Trigonal CsRbScAgF6 from first principles

This crystal was built from Rb2ScAgF6 (R-3) by replacing 50% of the Rb by Cs in an ordered pattern.

Method
PBEsol: plane-wave DFT (VASP), gave the structure
HSE06: hybrid DFT (VASP), relaxed for itself
SevenNet-l3i5: machine-learned potential, relaxed for itself
r2SCAN: meta-GGA DFT (VASP), relaxed for itself

Computing times, on virtual CPUs of a shared Intel Xeon server
Method | k-points | One run
PBEsol (VASP) | 5×5×5 | 5.4 min on 1 CPU
r2SCAN (VASP) | 5×5×5 | 3.2 min on 4 CPUs
r2SCANh (VASP) | 3×3×3 | 6.4 min on 16 CPUs
HSE06 (VASP) | 3×3×3 | 8.7 min on 16 CPUs
SevenNet-l3i5 | n/a | under 1 s on 1 CPU
One run is the wall time to compute the 10-atom cell from scratch, at fixed geometry with those k-points, plus any analysis of its bands, orbitals and charges, which differs between methods. Semilocal runs correct the energies, forces and stresses of r2SCANh (VASP) and HSE06 (VASP) for a coarse k-mesh, and a single run's time leaves them out.

The HSE06 k-mesh is coarse, which can put its gap about 0.05 eV off.

Structure
data_CsRbScAgF6
_symmetry_space_group_name_H-M 'R3'
_symmetry_Int_Tables_number 146
_cell_length_a 6.263
_cell_length_b 6.263
_cell_length_c 15.33
_cell_angle_alpha 90
_cell_angle_beta 90
_cell_angle_gamma 120
loop_
_atom_site_label
_atom_site_fract_x
_atom_site_fract_y
_atom_site_fract_z
F1 0.0299 0.5101 0.2426
F2 0.1913 0.3633 0.0907
Sc1 0 0 0.5
Cs1 0 0 0.25
Rb1 0 0 0.75
Ag1 0 0 0

Sc has 6 F at 2.02 Å; Ag has 6 F at 2.41 Å.

Properties
Property | PBEsol | HSE06 | SevenNet-l3i5 | r2SCAN
Band gap (eV) | 3.29 | 5.46 | n/a | 3.94
Formation energy (eV/atom) | −2.935 | −3.102 | −3.002 | −3.211
Volume per atom (Å³) | 17.36 | 18.19 | 18.58 | 17.64
Bulk modulus (GPa) | 49 | n/a | 42 | 51
Harmonic-mean electron mass (m_e) | 0.549 | 0.571 | n/a | 0.577
Mean electronic permittivity | 2.59 | n/a | n/a | n/a
Shear modulus (GPa) | 12 | n/a | 13 | 15

In PBEsol the gap is indirect; the valence edge is mainly Ag d.

Stability
At 0 K, PBEsol finds a vibration that is very soft or unstable, though r2SCAN finds no imaginary vibration at the zone centre. BEEF-vdW in the program VASP relaxes the crystal into a higher symmetry, or very nearly so.